Relaxed structures: Mg3Y2Cu2

In Mg3Y2Cu2, a fraction x of the Cu atoms was replaced by Au. Every composition used one cell of 7 atoms with 2 of these sites, and the atoms and the lattice relaxed.

Mg3Y2Cu2 (Cmmm), relaxed in PBEsol (our DFT code):
{"group": "Cmmm", "cell": {"a": 4.263, "b": 20.418, "c": 3.497}, "sites": [["Cu", "4j", 0, 0.2851, 0.5], ["Mg", "2a", 0, 0, 0], ["Mg", "4j", 0, 0.4208, 0.5], ["Y", "4i", 0, 0.1747, 0]]}

Mg3Y2Cu2 (Cmmm), relaxed in LDA (VASP):
{"group": "Cmmm", "cell": {"a": 4.223, "b": 20.155, "c": 3.444}, "sites": [["Cu", "4j", 0, 0.2853, 0.5], ["Mg", "2a", 0, 0, 0], ["Mg", "4j", 0, 0.421, 0.5], ["Y", "4i", 0, 0.1743, 0]]}

Mg3Y2Cu2 (Cmmm), relaxed in rMS-RPBEl (VASP):
{"group": "Cmmm", "cell": {"a": 4.28, "b": 20.859, "c": 3.597}, "sites": [["Cu", "4j", 0, 0.2844, 0.5], ["Mg", "2a", 0, 0, 0], ["Mg", "4j", 0, 0.4204, 0.5], ["Y", "4i", 0, 0.1754, 0]]}

Mg3Y2Cu2 (Cmmm), relaxed in r2SCAN+rVV10 (our DFT code):
{"group": "Cmmm", "cell": {"a": 4.258, "b": 20.627, "c": 3.522}, "sites": [["Cu", "4j", 0, 0.2851, 0.5], ["Mg", "2a", 0, 0, 0], ["Mg", "4j", 0, 0.4214, 0.5], ["Y", "4i", 0, 0.1744, 0]]}

Mg3Y2Cu2 (Cmmm), relaxed in HSE06 (our DFT code) (doubtful: it relaxed to a cell whose proportions differ from the given one's by over 8%):
{"group": "Cmmm", "cell": {"a": 4.487, "b": 20.453, "c": 3.429}, "sites": [["Cu", "4j", 0, 0.2857, 0.5], ["Mg", "2a", 0, 0, 0], ["Mg", "4j", 0, 0.4223, 0.5], ["Y", "4i", 0, 0.1728, 0]]}

Mg3Y2Cu2 (Cmmm), relaxed in HISS+SOC (our DFT code) (doubtful: it relaxed to a cell whose proportions differ from the given one's by over 8%):
{"group": "Cmmm", "cell": {"a": 4.512, "b": 20.447, "c": 3.43}, "sites": [["Cu", "4j", 0, 0.2854, 0.5], ["Mg", "2a", 0, 0, 0], ["Mg", "4j", 0, 0.4222, 0.5], ["Y", "4i", 0, 0.173, 0]]}

Mg3Y2CuAu (Amm2), relaxed in PBEsol (our DFT code):
{"group": "Amm2", "cell": {"a": 3.51, "b": 4.424, "c": 20.43}, "sites": [["Au", "2b", 0.5, 0, 0.7126], ["Cu", "2b", 0.5, 0, 0.2895], ["Mg", "2a", 0, 0, 0.9997], ["Mg", "2b", 0.5, 0, 0.4216], ["Mg", "2b", 0.5, 0, 0.5757], ["Y", "2a", 0, 0, 0.1727], ["Y", "2a", 0, 0, 0.8281]]}

Mg3Y2CuAu (Amm2), relaxed in LDA (VASP):
{"group": "Amm2", "cell": {"a": 3.455, "b": 4.393, "c": 20.174}, "sites": [["Au", "2b", 0.5, 0, 0.7125], ["Cu", "2b", 0.5, 0, 0.2898], ["Mg", "2a", 0, 0, 0.9997], ["Mg", "2b", 0.5, 0, 0.4219], ["Mg", "2b", 0.5, 0, 0.5753], ["Y", "2a", 0, 0, 0.1721], ["Y", "2a", 0, 0, 0.8287]]}

Mg3Y2CuAu (Amm2), relaxed in rMS-RPBEl (VASP):
{"group": "Amm2", "cell": {"a": 3.61, "b": 4.451, "c": 20.737}, "sites": [["Au", "2b", 0.5, 0, 0.7127], ["Cu", "2b", 0.5, 0, 0.2889], ["Mg", "2a", 0, 0, 0.9997], ["Mg", "2b", 0.5, 0, 0.4212], ["Mg", "2b", 0.5, 0, 0.5767], ["Y", "2a", 0, 0, 0.1742], ["Y", "2a", 0, 0, 0.8265]]}

Mg3Y2CuAu (Amm2), relaxed in r2SCAN+rVV10 (our DFT code):
{"group": "Amm2", "cell": {"a": 3.524, "b": 4.44, "c": 20.556}, "sites": [["Au", "2b", 0.5, 0, 0.7123], ["Cu", "2b", 0.5, 0, 0.2897], ["Mg", "2a", 0, 0, 0.9997], ["Mg", "2b", 0.5, 0, 0.4222], ["Mg", "2b", 0.5, 0, 0.5753], ["Y", "2a", 0, 0, 0.1725], ["Y", "2a", 0, 0, 0.8282]]}

Mg3Y2CuAu (Amm2), relaxed in HSE06 (our DFT code):
{"group": "Amm2", "cell": {"a": 3.485, "b": 4.561, "c": 20.581}, "sites": [["Au", "2b", 0.5, 0, 0.7127], ["Cu", "2b", 0.5, 0, 0.2892], ["Mg", "2a", 0, 0, 0], ["Mg", "2b", 0.5, 0, 0.4225], ["Mg", "2b", 0.5, 0, 0.5753], ["Y", "2a", 0, 0, 0.1716], ["Y", "2a", 0, 0, 0.8287]]}

Mg3Y2CuAu (Amm2), relaxed in HISS+SOC (our DFT code):
{"group": "Amm2", "cell": {"a": 3.496, "b": 4.561, "c": 20.565}, "sites": [["Au", "2b", 0.5, 0, 0.7128], ["Cu", "2b", 0.5, 0, 0.2888], ["Mg", "2a", 0, 0, 0.9999], ["Mg", "2b", 0.5, 0, 0.4224], ["Mg", "2b", 0.5, 0, 0.5758], ["Y", "2a", 0, 0, 0.1723], ["Y", "2a", 0, 0, 0.828]]}

Mg3Y2Au2 (Cmmm), relaxed in PBEsol (our DFT code):
{"group": "Cmmm", "cell": {"a": 4.575, "b": 20.539, "c": 3.498}, "sites": [["Au", "4j", 0, 0.2926, 0.5], ["Mg", "2a", 0, 0, 0], ["Mg", "4j", 0, 0.4253, 0.5], ["Y", "4i", 0, 0.1717, 0]]}

Mg3Y2Au2 (Cmmm), relaxed in LDA (VASP):
{"group": "Cmmm", "cell": {"a": 4.539, "b": 20.3, "c": 3.454}, "sites": [["Au", "4j", 0, 0.2929, 0.5], ["Mg", "2a", 0, 0, 0], ["Mg", "4j", 0, 0.4257, 0.5], ["Y", "4i", 0, 0.1712, 0]]}

Mg3Y2Au2 (Cmmm), relaxed in rMS-RPBEl (VASP):
{"group": "Cmmm", "cell": {"a": 4.591, "b": 20.838, "c": 3.597}, "sites": [["Au", "4j", 0, 0.2925, 0.5], ["Mg", "2a", 0, 0, 0], ["Mg", "4j", 0, 0.4244, 0.5], ["Y", "4i", 0, 0.1735, 0]]}

Mg3Y2Au2 (Cmmm), relaxed in r2SCAN+rVV10 (our DFT code):
{"group": "Cmmm", "cell": {"a": 4.582, "b": 20.65, "c": 3.52}, "sites": [["Au", "4j", 0, 0.2931, 0.5], ["Mg", "2a", 0, 0, 0], ["Mg", "4j", 0, 0.4255, 0.5], ["Y", "4i", 0, 0.1717, 0]]}

Mg3Y2Au2 (Cmmm), relaxed in HSE06 (our DFT code):
{"group": "Cmmm", "cell": {"a": 4.65, "b": 20.711, "c": 3.515}, "sites": [["Au", "4j", 0, 0.2925, 0.5], ["Mg", "2a", 0, 0, 0], ["Mg", "4j", 0, 0.4253, 0.5], ["Y", "4i", 0, 0.1719, 0]]}

Mg3Y2Au2 (Cmmm), relaxed in HISS+SOC (our DFT code):
{"group": "Cmmm", "cell": {"a": 4.637, "b": 20.692, "c": 3.524}, "sites": [["Au", "4j", 0, 0.2922, 0.5], ["Mg", "2a", 0, 0, 0], ["Mg", "4j", 0, 0.425, 0.5], ["Y", "4i", 0, 0.1724, 0]]}
